MnCuHg2 (P4/mmm)

This crystal was derived from MnCuZn2 (P4/mmm; itself made from MnZn by substitution) by replacing Zn by Hg.

How was it computed?
The geometry is from PBE (VASP, 500 eV cutoff) under symmetry constraints. Values from the machine-learned potential MACE-MPA-0 follow a separate relaxation.

Computing times, on virtual CPUs of a shared server
Method | k-points | One run
PBE (VASP) | 13×13×5 | 3.9 min on 1 CPU
MACE-MPA-0 | n/a | under 1 s on 1 CPU
One run is the wall time to compute the 4-atom cell from scratch, at fixed geometry with those k-points, plus any analysis of its bands, orbitals and charges, which differs between methods.

The density of states is a broadened average over interpolated bands, and can be 20% or more from the value at the Fermi level itself. The formation energy's elemental references include antiferromagnetic fcc Mn. The Fermi velocity is from interpolated bands, which at times puts it 10 to 20% too low. Bulk MnCuHg2 was computed with parallel spins. At its relaxed geometry under PBE, one antiparallel start ends about 45 meV per magnetic atom higher, and no other order was tried.

Where are the atoms?
Tetragonal, P4/mmm (No. 123), with a = 3.157 Å, c = 7.073 Å
Mn 1a (0, 0, 0)
Cu 1b (0, 0, 1/2)
Hg 2h (1/2, 1/2, 0.260)

What is known of its stability?
At 0 K, MACE-MPA-0 finds no imaginary vibration in a supercell of 64 atoms. In PBE it is unstable against its elements.

What does the calculation predict?
Property | Method and value
Formation energy (eV/atom) | PBE gives 0.255, MACE-MPA-0 gives 0.241
Spin moment per atom (μB) | PBE gives 0.97
Volume per atom (Å³) | PBE gives 17.62, MACE-MPA-0 gives 17.66
Bulk modulus (GPa) | MACE-MPA-0 gives 83
Density of states at E_F (states/eV per atom) | PBE gives 0.60
Mean Fermi velocity (10⁵ m/s) | PBE gives 5.0

It has no band gap in PBE, and the states at the Fermi level are mainly Mn d. With 17×17×7 k-points in place of 13×13×5, PBE gives a mean Fermi velocity of 5.4 × 10⁵ m/s. Local-orbital LDA in the program SIESTA disagrees on the volume per atom, giving 14.99 Å³.